Crystal record: TiNb2Mo3N6 (P3m1)

This crystal was modelled from HfNb2Mo3N6 (P3m1; itself made from MoN by substitution) by replacing Hf by Ti.

Structure relaxed by r2SCAN in the program VASP. Relaxed separately: PBEsol (VASP) and the machine-learned potential PET-OMAD-S.

Computing times, on virtual CPUs of a shared server
Method | k-points | One run
r2SCAN (VASP) | 12×12×2 | not given
r2SCAN (GPAW) | 12×12×2 | 8.6 min on 8 CPUs
PBEsol (VASP) | 12×12×2 | not given
PET-OMAD-S | n/a | under 1 s on 1 CPU
One run is the wall time to compute the 12-atom cell from scratch, at fixed geometry with those k-points, plus any analysis of its bands, orbitals and charges, which differs between methods.

A machine-learned potential finds that this structure, once disturbed, distorts and gains at least 7 meV per atom. The density of states is a broadened average over interpolated bands, and can be 20% or more from the value at the Fermi level itself.

The crystal is trigonal (P3m1). Its primitive cell in fractional coordinates:
a, b, c = 2.884, 2.884, 17.035 Å; α, β, γ = 90°, 90°, 120°
N 0.6667 0.3333 0.0827
N 0.3333 0.6667 0.2557
N 0.6667 0.3333 0.4115
N 0.3333 0.6667 0.5797
N 0.6667 0.3333 0.7516
N 0.3333 0.6667 0.9175
Nb 0 0 0.17
Nb 0 0 0.6654
Mo 0 0 0.0002
Mo 0 0 0.4964
Mo 0 0 0.8347
Ti 0 0 0.3347

Formation energy (eV/atom): r2SCAN gives −0.936, PBEsol gives −1.010, PET-OMAD-S gives −0.984
Volume per atom (Å³): r2SCAN gives 10.23, PBEsol gives 10.01, PET-OMAD-S gives 10.01
Bulk modulus (GPa): PET-OMAD-S gives 322
Density of states within 0.4 eV of E_F (states/eV per atom): r2SCAN gives 0.43, PBEsol gives 0.41

It has no band gap in r2SCAN, and the states at the Fermi level are mainly Mo d and Nb d.

At 0 K, PET-OMAD-S finds it unstable, with imaginary vibration in a supercell of 48 atoms (down to 173i cm⁻¹).